Relaxed structures: Cd2Zn5S6Te

One point defect at a time was put into Cd2Zn5S6Te: S vacancy (site 5 of 6); Cd vacancy (site 2 of 2); Cu interstitial. The perfect cell has 42 atoms. Its lattice was held, and the atoms relaxed.

Cd2Zn5S6Te (R3m), relaxed in r2SCAN (our DFT code):
{"group": "R3m", "cell": {"a": 3.974, "c": 68.779}, "sites": [["Cd", "3a", 0, 0, 0.1925], ["Cd", "3a", 0, 0, 0.4745], ["S", "3a", 0, 0, 0.0601], ["S", "3a", 0, 0, 0.1558], ["S", "3a", 0, 0, 0.251], ["S", "3a", 0, 0, 0.4376], ["S", "3a", 0, 0, 0.5403], ["S", "3a", 0, 0, 0.9618], ["Te", "3a", 0, 0, 0.6782], ["Zn", "3a", 0, 0, 0.0941], ["Zn", "3a", 0, 0, 0.285], ["Zn", "3a", 0, 0, 0.5741], ["Zn", "3a", 0, 0, 0.7165], ["Zn", "3a", 0, 0, 0.9954]]}

Cd2Zn5S6Te (R3m), relaxed in PBEsol (our DFT code):
{"group": "R3m", "cell": {"a": 3.944, "c": 68.281}, "sites": [["Cd", "3a", 0, 0, 0.1924], ["Cd", "3a", 0, 0, 0.4745], ["S", "3a", 0, 0, 0.0602], ["S", "3a", 0, 0, 0.1557], ["S", "3a", 0, 0, 0.2509], ["S", "3a", 0, 0, 0.4377], ["S", "3a", 0, 0, 0.5401], ["S", "3a", 0, 0, 0.9617], ["Te", "3a", 0, 0, 0.6783], ["Zn", "3a", 0, 0, 0.0942], ["Zn", "3a", 0, 0, 0.2849], ["Zn", "3a", 0, 0, 0.574], ["Zn", "3a", 0, 0, 0.7167], ["Zn", "3a", 0, 0, 0.9953]]}

Cd2Zn5S6Te (R3m), relaxed in r2SCAN+D3(BJ) (our DFT code):
{"group": "R3m", "cell": {"a": 3.951, "c": 68.467}, "sites": [["Cd", "3a", 0, 0, 0.1924], ["Cd", "3a", 0, 0, 0.4744], ["S", "3a", 0, 0, 0.0601], ["S", "3a", 0, 0, 0.1558], ["S", "3a", 0, 0, 0.251], ["S", "3a", 0, 0, 0.4375], ["S", "3a", 0, 0, 0.5403], ["S", "3a", 0, 0, 0.9617], ["Te", "3a", 0, 0, 0.6782], ["Zn", "3a", 0, 0, 0.094], ["Zn", "3a", 0, 0, 0.285], ["Zn", "3a", 0, 0, 0.5742], ["Zn", "3a", 0, 0, 0.7165], ["Zn", "3a", 0, 0, 0.9953]]}

Cd2Zn5S6Te (started in R3m), relaxed in LDA (CP2K):
{"group": "Cm", "cell": {"a": 6.776, "b": 3.912, "c": 22.743, "beta": 95.7}, "sites": [["Cd", "2a", 0.1926, 0, 0.5773], ["Cd", "2a", 0.4742, 0, 0.4228], ["S", "2a", 0.0407, 0.5, 0.6215], ["S", "2a", 0.0595, 0, 0.1802], ["S", "2a", 0.1557, 0, 0.4673], ["S", "2a", 0.2515, 0, 0.7532], ["S", "2a", 0.4371, 0, 0.3121], ["S", "2a", 0.4621, 0.5, 0.8851], ["Te", "2a", 0.1782, 0.5, 0.0349], ["Zn", "2a", 0.0748, 0.5, 0.723], ["Zn", "2a", 0.0938, 0, 0.2821], ["Zn", "2a", 0.216, 0.5, 0.15], ["Zn", "2a", 0.2854, 0, 0.8549], ["Zn", "2a", 0.4951, 0.5, 0.9856]]}

A neutral S vacancy (site 5 of 6) in Cd2Zn5S6Te (R3m), 42-atom cell, relaxed in r2SCAN (our DFT code):
41
Lattice="0 -6.8831 0 -5.961 3.4416 0 1.987 -1.1472 -22.9262" pbc="T T T"
Zn -0.05 -4.607 -22.653
Zn -2.006 -1.162 -22.673
Zn 1.955 -1.189 -22.652
S -0.011 -4.599 -20.335
S -1.986 -1.15 -20.348
S -3.974 2.281 -20.334
Zn -1.987 -3.436 -19.588
Zn -3.978 -0.013 -19.595
Zn 0.007 -0.011 -19.587
S -3.953 0.003 -17.254
S 0.039 -6.879 -17.243
S -1.958 -3.42 -17.244
Zn -1.959 -5.726 -16.549
Zn -3.94 -2.277 -16.469
Zn 0.039 -2.286 -16.471
S -1.936 -5.714 -14.233
S 0.081 -2.277 -14.124
S -3.907 -2.246 -14.122
Cd 0.026 -6.831 -13.146
Cd -1.92 -3.461 -13.138
Cd -3.858 0.058 -13.057
S -0.038 -6.73 -10.608
S -1.863 -3.572 -10.598
S -3.628 0.189 -10.518
Cd -3.85 -2.217 -9.928
Cd 0.139 -2.241 -9.927
Cd -1.701 -5.589 -8.855
S -3.988 -2.361 -7.307
S -0.055 -2.279 -7.306
Zn -0.117 -6.802 -6.715
Zn -1.972 -3.543 -6.697
Zn -4.459 -0.287 -6.442
S -2.056 -3.533 -4.322
S -0.112 -0.02 -4.33
S -4.054 -0.052 -4.212
Zn -2.039 -1.232 -3.562
Zn -4.076 2.285 -3.569
Zn -0.112 -4.661 -3.473
Te -2.017 -1.179 -0.9
Te -4.013 2.276 -0.906
Te -0.042 -4.619 -0.843

A neutral S vacancy (site 5 of 6) in Cd2Zn5S6Te (R3m), 42-atom cell, relaxed in PBEsol (our DFT code):
41
Lattice="0 -6.8305 0 -5.9154 3.4153 0 1.9718 -1.1384 -22.7604" pbc="T T T"
Zn -0.046 -4.569 -22.486
Zn -1.986 -1.152 -22.509
Zn 1.944 -1.178 -22.486
S -0.009 -4.562 -20.182
S -1.968 -1.139 -20.198
S -3.941 2.265 -20.182
Zn -3.945 -0.012 -19.451
Zn -1.97 -3.408 -19.443
Zn 0.009 -0.01 -19.442
S 0.04 -6.827 -17.108
S -1.943 -3.393 -17.109
S -3.923 0.002 -17.119
Zn -1.944 -5.683 -16.426
Zn -3.91 -2.26 -16.34
Zn 0.039 -2.268 -16.342
S -1.922 -5.671 -14.119
S 0.081 -2.258 -14.004
S -3.879 -2.229 -14.003
Cd 0.022 -6.777 -13.038
Cd -1.907 -3.435 -13.035
Cd -3.828 0.059 -12.952
S -0.05 -6.674 -10.521
S -1.854 -3.55 -10.517
S -3.59 0.197 -10.436
Cd -3.825 -2.195 -9.857
Cd 0.137 -2.226 -9.856
Cd -1.689 -5.539 -8.792
S -3.957 -2.35 -7.269
S -0.063 -2.258 -7.269
Zn -0.116 -6.749 -6.679
Zn -1.956 -3.546 -6.672
Zn -4.424 -0.283 -6.409
S -2.042 -3.509 -4.307
S -0.114 -0.021 -4.31
S -4.025 -0.052 -4.184
Zn -2.025 -1.228 -3.553
Zn -4.047 2.269 -3.557
Zn -0.112 -4.624 -3.463
Te -1.997 -1.169 -0.905
Te -3.979 2.261 -0.91
Te -0.039 -4.582 -0.846

A neutral S vacancy (site 5 of 6) in Cd2Zn5S6Te (R3m), 42-atom cell, relaxed in r2SCAN+D3(BJ) (our DFT code):
41
Lattice="0 -6.8426 0 -5.9259 3.4213 0 1.9753 -1.1404 -22.8224" pbc="T T T"
Zn -0.048 -4.578 -22.55
Zn -1.991 -1.152 -22.57
Zn 1.947 -1.181 -22.549
S -1.972 -1.141 -20.256
S -0.01 -4.571 -20.243
S -3.948 2.268 -20.242
Zn -1.974 -3.415 -19.501
Zn -3.954 -0.013 -19.509
Zn 0.009 -0.011 -19.499
S 0.04 -6.84 -17.164
S -1.947 -3.4 -17.166
S -3.931 0.001 -17.176
Zn -1.948 -5.694 -16.481
Zn -3.917 -2.264 -16.393
Zn 0.038 -2.274 -16.395
S -1.928 -5.684 -14.174
S 0.081 -2.268 -14.056
S -3.884 -2.234 -14.054
Cd 0.022 -6.793 -13.082
Cd -1.911 -3.447 -13.07
Cd -3.834 0.057 -12.986
S -0.052 -6.688 -10.557
S -1.855 -3.569 -10.542
S -3.602 0.188 -10.459
Cd -3.83 -2.211 -9.878
Cd 0.132 -2.229 -9.876
Cd -1.706 -5.569 -8.799
S -3.964 -2.353 -7.274
S -0.057 -2.259 -7.272
Zn -0.147 -6.741 -6.692
Zn -1.958 -3.535 -6.667
Zn -4.408 -0.272 -6.428
S -2.04 -3.51 -4.305
S -0.111 -0.014 -4.317
S -4.023 -0.045 -4.199
Zn -2.023 -1.221 -3.551
Zn -4.051 2.277 -3.561
Zn -0.104 -4.629 -3.462
Te -2.002 -1.17 -0.903
Te -3.987 2.265 -0.911
Te -0.038 -4.589 -0.845

A neutral S vacancy (site 5 of 6) in Cd2Zn5S6Te (R3m), 42-atom cell, relaxed in LDA (CP2K):
41
Lattice="0 -6.776 0 -5.8682 3.388 0 1.9561 -1.1293 -22.6309" pbc="T T T"
Zn -0.047 -4.535 -22.356
Zn 1.927 -1.167 -22.355
Zn -1.973 -1.143 -22.378
S -0.013 -4.528 -20.069
S -1.956 -1.131 -20.084
S -3.912 2.246 -20.068
Zn -1.958 -3.381 -19.338
Zn -3.919 -0.014 -19.347
Zn 0.005 -0.012 -19.337
S 0.038 -6.775 -17.021
S -1.93 -3.366 -17.023
S -3.895 0 -17.033
Zn -1.93 -5.639 -16.358
Zn 0.036 -2.252 -16.261
Zn -3.881 -2.244 -16.259
S -1.91 -5.63 -14.07
S -3.85 -2.215 -13.94
S 0.077 -2.244 -13.941
Cd 0.013 -6.722 -12.962
Cd -1.893 -3.42 -12.958
Cd -3.795 0.058 -12.878
S -0.07 -6.608 -10.451
S -1.836 -3.549 -10.446
S -3.538 0.206 -10.369
Cd -3.79 -2.178 -9.809
Cd 0.139 -2.207 -9.808
Cd -1.675 -5.497 -8.665
S -3.928 -2.332 -7.221
S -0.064 -2.241 -7.22
Zn -0.109 -6.707 -6.626
Zn -1.948 -3.496 -6.614
Zn -4.366 -0.268 -6.374
S -2.023 -3.476 -4.274
S -0.108 -0.019 -4.28
S -3.986 -0.047 -4.16
Zn -2.006 -1.212 -3.528
Zn -4.009 2.252 -3.533
Zn -0.102 -4.582 -3.449
Te -1.982 -1.16 -0.897
Te -3.949 2.243 -0.903
Te -0.039 -4.544 -0.844

A neutral Cd vacancy (site 2 of 2) in Cd2Zn5S6Te (R3m), 42-atom cell, relaxed in r2SCAN (our DFT code):
41
Lattice="0 -6.8831 0 -5.961 3.4416 0 1.987 -1.1472 -22.9262" pbc="T T T"
Zn 0 -4.589 -22.546
Zn -1.987 -1.147 -22.546
Zn -3.972 2.293 -22.546
S -0.001 -4.59 -20.262
S -1.986 -1.146 -20.262
S -3.971 2.293 -20.262
Zn -1.986 -3.438 -19.51
Zn -3.977 -0.003 -19.51
Zn 0.005 -0.003 -19.511
S -1.986 -3.437 -17.207
S -3.978 -0.003 -17.207
S 0.006 -0.003 -17.207
Zn -1.986 1.147 -16.477
Zn -3.973 -2.295 -16.441
Zn 0.001 -2.295 -16.441
S -1.986 1.147 -14.192
S -3.973 -2.295 -14.14
S 0.001 -2.295 -14.14
Cd -1.986 -3.461 -13.081
Cd -3.956 0.009 -13.081
Cd -0.016 0.009 -13.081
S -1.987 -3.651 -10.612
S -3.793 0.105 -10.612
S -0.181 0.105 -10.613
Cd -3.974 -2.294 -9.838
Cd 0 -2.294 -9.838
S -1.989 1.148 -7.275
S -3.975 -2.294 -7.235
S -0.001 -2.294 -7.235
Zn -1.988 -3.506 -6.67
Zn -3.919 0.033 -6.67
Zn -0.058 0.034 -6.67
S -1.988 -3.434 -4.201
S -3.982 -0.003 -4.201
S 0.005 -0.003 -4.201
Zn -0.006 -4.591 -3.633
Zn -1.988 -1.141 -3.633
Zn -3.971 2.292 -3.634
Te -0.001 -4.589 -0.84
Te -1.987 -1.146 -0.84
Te -3.973 2.294 -0.84

A neutral Cd vacancy (site 2 of 2) in Cd2Zn5S6Te (R3m), 42-atom cell, relaxed in PBEsol (our DFT code):
41
Lattice="0 -6.8305 0 -5.9154 3.4153 0 1.9718 -1.1384 -22.7604" pbc="T T T"
Zn -0.001 -4.553 -22.382
Zn -1.973 -1.138 -22.382
Zn -3.942 2.276 -22.382
S -0.002 -4.555 -20.109
S -1.972 -1.136 -20.109
S -3.941 2.275 -20.109
Zn -1.972 -3.411 -19.364
Zn -3.948 -0.002 -19.364
Zn 0.004 -0.002 -19.365
S -1.972 -3.409 -17.069
S -3.949 -0.003 -17.069
S 0.006 -0.003 -17.069
Zn -3.943 -2.277 -16.308
Zn 0 -2.277 -16.308
Zn -1.972 1.138 -16.349
S -1.972 1.138 -14.072
S -3.943 -2.277 -14.014
S 0 -2.277 -14.014
Cd -1.972 -3.436 -12.967
Cd -3.925 0.01 -12.967
Cd -0.018 0.01 -12.967
S -1.971 -3.656 -10.518
S -3.735 0.12 -10.518
S -0.207 0.12 -10.518
Cd -3.943 -2.277 -9.788
Cd 0.001 -2.278 -9.788
S -1.972 1.139 -7.262
S -3.944 -2.277 -7.201
S 0 -2.277 -7.201
Zn -1.972 -3.479 -6.635
Zn -3.889 0.032 -6.635
Zn -0.056 0.032 -6.636
S -1.972 -3.409 -4.188
S -3.949 -0.003 -4.188
S 0.005 -0.003 -4.189
Zn -0.005 -4.556 -3.612
Zn -1.972 -1.133 -3.612
Zn -3.94 2.275 -3.612
Te -0.001 -4.554 -0.851
Te -1.972 -1.137 -0.851
Te -3.943 2.277 -0.852

A neutral Cd vacancy (site 2 of 2) in Cd2Zn5S6Te (R3m), 42-atom cell, relaxed in r2SCAN+D3(BJ) (our DFT code):
41
Lattice="0 -6.8426 0 -5.9259 3.4213 0 1.9753 -1.1404 -22.8224" pbc="T T T"
Zn 0 -4.562 -22.446
Zn -1.975 -1.14 -22.446
Zn -3.949 2.28 -22.446
S -0.002 -4.563 -20.171
S -1.975 -1.138 -20.171
S -3.947 2.279 -20.171
Zn -1.974 -3.417 -19.423
Zn -3.954 -0.003 -19.423
Zn 0.005 -0.003 -19.423
S -1.974 -3.415 -17.127
S -3.955 -0.004 -17.127
S 0.007 -0.004 -17.127
Zn -3.95 -2.281 -16.361
Zn 0.001 -2.281 -16.361
Zn -1.974 1.14 -16.406
S -3.95 -2.281 -14.067
S 0.001 -2.281 -14.067
S -1.975 1.14 -14.129
Cd -1.975 -3.445 -13.005
Cd -3.93 0.011 -13.005
Cd -0.019 0.011 -13.005
S -1.975 -3.659 -10.546
S -3.745 0.119 -10.546
S -0.205 0.118 -10.546
Cd -3.95 -2.281 -9.793
Cd 0 -2.281 -9.793
S -1.977 1.141 -7.273
S -3.952 -2.28 -7.201
S -0.001 -2.28 -7.201
Zn -1.977 -3.489 -6.646
Zn -3.893 0.035 -6.646
Zn -0.061 0.035 -6.646
S -1.977 -3.415 -4.189
S -3.957 -0.002 -4.189
S 0.003 -0.002 -4.189
Zn -0.006 -4.563 -3.622
Zn -1.977 -1.135 -3.622
Zn -3.948 2.279 -3.623
Te -0.001 -4.562 -0.847
Te -1.975 -1.14 -0.847
Te -3.95 2.28 -0.849

A neutral Cd vacancy (site 2 of 2) in Cd2Zn5S6Te (R3m), 42-atom cell, relaxed in LDA (CP2K):
41
Lattice="0 -6.776 0 -5.8682 3.388 0 1.9561 -1.1293 -22.6309" pbc="T T T"
Zn -0.001 -4.517 -22.252
Zn -1.956 -1.129 -22.252
Zn -3.911 2.258 -22.252
S -0.003 -4.519 -19.993
S -1.956 -1.126 -19.993
S -3.909 2.257 -19.993
Zn -1.956 -3.382 -19.258
Zn -3.918 -0.003 -19.258
Zn 0.005 -0.003 -19.258
S -1.954 -3.381 -16.977
S -3.917 -0.005 -16.977
S 0.009 -0.005 -16.977
Zn -1.954 1.128 -16.277
Zn -3.91 -2.26 -16.223
Zn 0.003 -2.26 -16.223
S -1.954 1.128 -14.016
S -3.91 -2.26 -13.942
S 0.002 -2.26 -13.942
Cd -1.954 -3.418 -12.881
Cd -3.885 0.013 -12.881
Cd -0.022 0.013 -12.881
S -1.955 -3.678 -10.441
S -3.66 0.144 -10.441
S -0.248 0.143 -10.442
Cd -3.91 -2.259 -9.731
Cd 0.001 -2.26 -9.731
S -3.915 -2.257 -7.151
S -0.003 -2.257 -7.151
S -1.959 1.131 -7.245
Zn -1.959 -3.453 -6.591
Zn -3.857 0.035 -6.591
Zn -0.061 0.035 -6.592
S -1.959 -3.382 -4.172
S -3.918 -0.001 -4.172
S 0.001 0 -4.172
Zn -0.006 -4.518 -3.588
Zn -1.959 -1.124 -3.588
Zn -3.912 2.258 -3.588
Te -0.001 -4.517 -0.847
Te -1.957 -1.128 -0.847
Te -3.912 2.259 -0.848

A neutral Cu interstitial in Cd2Zn5S6Te (R3m), 42-atom cell, relaxed in r2SCAN (our DFT code):
43
Lattice="0 -6.8831 0 -5.961 3.4416 0 1.987 -1.1472 -22.9262" pbc="T T T"
Zn 0.001 -4.628 -22.459
Zn -1.987 -1.188 -22.531
Zn -3.973 2.254 -22.531
S -1.987 -1.186 -20.257
S -3.974 2.255 -20.257
S 0 -4.628 -20.221
Zn -2 -3.474 -19.546
Zn 0 -0.054 -19.543
Zn -3.961 -0.032 -19.543
S -1.988 -3.48 -17.24
S -3.973 -0.038 -17.237
S 0 -0.04 -17.237
Zn -3.972 -2.334 -16.539
Zn -0.001 -2.335 -16.539
Zn -1.987 1.11 -16.539
S -3.969 -2.336 -14.233
S -0.004 -2.337 -14.233
S -1.986 1.114 -14.233
Cd -3.973 -0.039 -13.254
Cd 0.001 -0.04 -13.254
Cd -1.987 -3.481 -13.229
S -1.986 -3.482 -10.716
S -3.972 -0.04 -10.742
S 0.001 -0.04 -10.742
Cd -3.982 -2.329 -9.752
Cd 0.011 -2.329 -9.752
Cd -1.985 1.096 -9.751
S -3.983 -2.327 -7.203
S 0.01 -2.327 -7.203
S -1.986 1.098 -7.202
Zn -1.986 -3.48 -6.69
Zn -3.973 -0.038 -6.539
Zn 0.001 -0.038 -6.539
S -1.985 -3.479 -4.246
S -3.972 -0.038 -4.169
S 0.002 -0.038 -4.169
Zn 0.038 -4.648 -3.558
Zn -1.985 -1.144 -3.559
Zn -4.008 2.235 -3.558
Cu -1.988 -3.483 -1.986
Te 0.043 -4.653 -0.798
Te -1.986 -1.138 -0.798
Te -4.016 2.23 -0.796

A neutral Cu interstitial in Cd2Zn5S6Te (R3m), 42-atom cell, relaxed in PBEsol (our DFT code):
43
Lattice="0 -6.8305 0 -5.9154 3.4153 0 1.9718 -1.1384 -22.7604" pbc="T T T"
Zn -1.972 -1.177 -22.36
Zn -3.943 2.239 -22.36
Zn 0.001 -4.592 -22.303
S 0 -4.592 -20.072
S -1.972 -1.176 -20.1
S -3.944 2.239 -20.1
Zn -1.982 -3.447 -19.404
Zn -3.933 -0.032 -19.401
Zn 0 -0.05 -19.401
S -1.972 -3.453 -17.107
S -3.943 -0.038 -17.103
S 0 -0.039 -17.103
Zn -3.942 -2.316 -16.414
Zn -0.001 -2.316 -16.414
Zn -1.972 1.102 -16.414
S -3.938 -2.319 -14.118
S -0.004 -2.32 -14.117
S -1.971 1.105 -14.117
Cd -3.942 -0.039 -13.152
Cd 0.001 -0.04 -13.152
Cd -1.971 -3.454 -13.123
S -3.942 -0.04 -10.662
S 0.002 -0.04 -10.662
S -1.97 -3.455 -10.633
Cd -3.953 -2.311 -9.682
Cd 0.012 -2.311 -9.682
Cd -1.97 1.086 -9.682
S -3.956 -2.308 -7.159
S 0.014 -2.308 -7.159
S -1.971 1.085 -7.159
Zn -1.971 -3.454 -6.668
Zn -3.943 -0.039 -6.495
Zn 0.001 -0.039 -6.496
S -1.969 -3.456 -4.241
S -3.942 -0.039 -4.14
S 0.002 -0.04 -4.14
Zn 0.029 -4.609 -3.534
Zn -1.97 -1.146 -3.534
Zn -3.97 2.221 -3.533
Cu -1.973 -3.451 -1.993
Te 0.046 -4.618 -0.803
Te -1.971 -1.123 -0.802
Te -3.989 2.212 -0.802

A neutral Cu interstitial in Cd2Zn5S6Te (R3m), 42-atom cell, relaxed in r2SCAN+D3(BJ) (our DFT code):
43
Lattice="0 -6.8426 0 -5.9259 3.4213 0 1.9753 -1.1404 -22.8224" pbc="T T T"
Zn 0.001 -4.601 -22.36
Zn -1.975 -1.18 -22.425
Zn -3.95 2.242 -22.425
S -1.975 -1.179 -20.163
S -3.951 2.242 -20.163
S 0.001 -4.601 -20.13
Zn -1.987 -3.453 -19.462
Zn 0 -0.052 -19.459
Zn -3.939 -0.032 -19.459
S -1.976 -3.459 -17.166
S -3.95 -0.038 -17.161
S 0 -0.04 -17.161
Zn -3.949 -2.32 -16.47
Zn -0.002 -2.321 -16.47
Zn -1.975 1.104 -16.47
S -3.944 -2.323 -14.174
S -0.006 -2.324 -14.173
S -1.974 1.109 -14.173
Cd -1.975 -3.46 -13.161
Cd -3.949 -0.039 -13.194
Cd 0.001 -0.039 -13.194
S -1.974 -3.461 -10.662
S -3.949 -0.039 -10.695
S 0.002 -0.039 -10.695
Cd -3.961 -2.314 -9.698
Cd 0.013 -2.314 -9.698
Cd -1.974 1.088 -9.698
S -3.961 -2.313 -7.163
S 0.013 -2.313 -7.164
S -1.974 1.088 -7.163
Zn -1.974 -3.46 -6.664
Zn -3.95 -0.039 -6.503
Zn 0.001 -0.039 -6.503
S -1.972 -3.461 -4.238
S -3.949 -0.039 -4.145
S 0.002 -0.04 -4.145
Zn 0.035 -4.62 -3.541
Zn -1.973 -1.142 -3.541
Zn -3.982 2.222 -3.541
Cu -1.976 -3.459 -1.985
Te 0.045 -4.627 -0.799
Te -1.975 -1.127 -0.799
Te -3.995 2.216 -0.798

A neutral Cu interstitial in Cd2Zn5S6Te (R3m), 42-atom cell, relaxed in LDA (CP2K):
43
Lattice="0 -6.776 0 -5.8682 3.388 0 1.9561 -1.1293 -22.6309" pbc="T T T"
Zn 0.002 -4.556 -22.182
Zn -1.957 -1.171 -22.225
Zn -3.911 2.22 -22.225
S 0 -4.556 -19.964
S -1.956 -1.167 -19.983
S -3.912 2.22 -19.983
Zn -1.964 -3.422 -19.302
Zn -3.904 -0.034 -19.299
Zn 0 -0.048 -19.299
S -1.956 -3.426 -17.024
S -3.912 -0.038 -17.02
S 0 -0.038 -17.02
Zn -3.91 -2.298 -16.343
Zn -0.002 -2.297 -16.343
Zn -1.957 1.093 -16.343
S -3.905 -2.3 -14.066
S -0.005 -2.301 -14.066
S -1.955 1.099 -14.066
Cd -1.955 -3.426 -13.052
Cd -3.911 -0.038 -13.084
Cd 0.001 -0.038 -13.084
S -1.955 -3.427 -10.572
S -3.91 -0.039 -10.606
S 0.002 -0.039 -10.606
Cd -3.922 -2.29 -9.61
Cd 0.014 -2.291 -9.612
Cd -1.954 1.077 -9.611
S -3.925 -2.289 -7.094
S 0.015 -2.289 -7.095
S -1.955 1.074 -7.095
Zn -1.955 -3.427 -6.614
Zn -3.911 -0.038 -6.438
Zn 0.001 -0.039 -6.439
S -1.951 -3.43 -4.218
S -3.909 -0.04 -4.104
S 0.003 -0.04 -4.104
Zn 0.025 -4.57 -3.506
Zn -1.953 -1.143 -3.507
Zn -3.936 2.204 -3.503
Cu -1.96 -3.42 -1.985
Te 0.051 -4.586 -0.793
Te -1.955 -1.107 -0.792
Te -3.963 2.189 -0.789
